Computed properties of SrMg3Ga (Cmcm)

This crystal was built from SrIn4 (I4/mmm) by replacing In by Ga, then replacing 75% of the Ga by Mg in an ordered pattern.

How was it computed?
We optimised the atoms and lattice with plane-wave r2SCAN in our DFT code, keeping the symmetry. For comparison we relaxed it with PBEsol (our DFT code) and the machine-learned potential PET-MAD-S 1.6.

Computing times, on virtual CPUs of a shared AMD EPYC server
Method | k-points | One run
r2SCAN (our DFT code) | 6×6×6 | 1.8 min on 1 CPU
PBEsol (our DFT code) | 6×6×6 | 59 s on 1 CPU
r2SCAN+D3(BJ) (VASP) | 6×6×6 | not given
HSE12s (our DFT code) | 6×6×6 | 60 s on 8 CPUs
PET-MAD-S 1.6 | n/a | under 1 s on 1 CPU
One run is the wall time to compute the 10-atom cell from scratch, at fixed geometry with those k-points, plus any analysis of its bands, orbitals and charges, which differs between methods.

The density of states is a broadened average over interpolated bands, and can be 20% or more from the value at the Fermi level itself.

Where are the atoms?
The crystal is orthorhombic (Cmcm). Its primitive cell in JSON:
{"lattice_angstrom": [[-2.3223, -2.3223, -6.2381], [2.3223, 2.3223, -6.2381], [4.6163, -4.6163, 0.0]], "species": ["Sr", "Sr", "Mg", "Mg", "Mg", "Mg", "Mg", "Mg", "Ga", "Ga"], "fractional": [[0.006, 0.006, 0.0], [0.494, 0.494, 0.5], [0.518, 0.982, 0.75], [0.982, 0.518, 0.25], [0.982, 0.518, 0.75], [0.518, 0.982, 0.25], [0.1035, 0.1035, 0.5], [0.3965, 0.3965, 0.0], [0.6114, 0.6114, 0.0], [0.8886, 0.8886, 0.5]]}

What does the calculation predict?
Formation energy (eV/atom): r2SCAN gives −0.165, PBEsol gives −0.149, PET-MAD-S 1.6 gives −0.178
Volume per atom (Å³): r2SCAN gives 26.75, PBEsol gives 26.13, PET-MAD-S 1.6 gives 26.67
Bulk modulus (GPa): PET-MAD-S 1.6 gives 32
Density of states within 0.4 eV of E_F (states/eV per atom): r2SCAN gives 0.52, PBEsol gives 0.55

It has no band gap in r2SCAN, and the states at the Fermi level are mainly Mg p and Ga p. It has none in HSE12s either.

What is known of its stability?
At 0 K, r2SCAN finds no imaginary vibration at the zone centre.